Relaxed structures: Sc2TiBiO6

In Sc2TiBiO6, every Ti atom was replaced by Al, Fe or Ru. Each began in the structure of Sc2TiBiO6, and the atoms and the lattice relaxed within its symmetry.

Sc2AlBiO6 (R3), held on the lattice of Sc2TiBiO6, relaxed in PBEsol (VASP):
{"group": "R3", "cell": {"a": 5.454, "c": 14.33}, "sites": [["Al", "3a", 0, 0, 0.9817], ["Bi", "3a", 0, 0, 0.5055], ["O", "9b", 0.0052, 0.3486, 0.7104], ["O", "9b", 0.0401, 0.624, 0.5558], ["Sc", "3a", 0, 0, 0.2867], ["Sc", "3a", 0, 0, 0.7737]]}
